Crystal record: W2MoSi3Ge3 (C2)

W2MoSi3Ge3 was modelled from W2MoSi6 (C222; itself made from WSi2 by substitution) by replacing 50% of the Si by Ge in an ordered pattern.

How was it computed?
Quantum ESPRESSO relaxed the cell in PBEsol, with PseudoDojo 0.4.1 norm-conserving PBEsol pseudopotentials, cutoffs of 80 Ry for the orbitals and 320 Ry for the density, and Gaussian smearing of 0.02 eV. That geometry also served for the hybrid PBE0 (our DFT code). A copy was also relaxed with the machine-learned potential PET-MAD-S 1.6+D3(BJ).

Computing times, on virtual CPUs of a shared Intel Xeon (Granite Rapids) server
Method | k-points | One run
PBEsol (Quantum ESPRESSO) | 6×6×4 | not given
r2SCAN+D3(BJ)-ATM (our DFT code) | 6×6×4 | 50 s on 1 CPU
PBE0 (our DFT code) | 4×4×2 | 4.9 min on 1 CPU
PET-MAD-S 1.6+D3(BJ) | n/a | under 1 s on 1 CPU
One run is the wall time to compute the 9-atom cell from scratch, at fixed geometry with those k-points, plus any analysis of its bands, orbitals and charges, which differs between methods.

Spin-orbit coupling is left out of the properties listed below, though the crystal holds W.

Where are the atoms?
data_W2MoSi3Ge3
_symmetry_space_group_name_H-M 'C2'
_symmetry_Int_Tables_number 5
_cell_length_a 4.677
_cell_length_b 8.108
_cell_length_c 6.684
_cell_angle_alpha 90
_cell_angle_beta 90.05
_cell_angle_gamma 90
loop_
_atom_site_label
_atom_site_fract_x
_atom_site_fract_y
_atom_site_fract_z
Ge1 0.2469 0.0817 0.6675
Si1 0 0.1665 0
Si2 0.2491 0.4167 0.6672
Ge2 0 0.8371 0
Mo1 0 0.4985 0
W1 0.2476 0.2506 0.3333

What does the calculation predict?
Property | Method and value
Band gap (eV) | PBEsol gives 0.00, PBE0 gives 0.83
Formation energy (eV/atom) | PBEsol gives −0.207, PET-MAD-S 1.6+D3(BJ) gives −0.136
Volume per atom (Å³) | PBEsol gives 14.08, PET-MAD-S 1.6+D3(BJ) gives 13.85
Bulk modulus (GPa) | PET-MAD-S 1.6+D3(BJ) gives 187

It has no band gap in PBEsol.

What is known of its stability?
At 0 K, PET-MAD-S 1.6+D3(BJ) finds no imaginary vibration in a supercell of 72 atoms. Its PBEsol energy of mixing from W2MoSi6 and W2MoGe6 in the C222 structure is +31 meV/atom.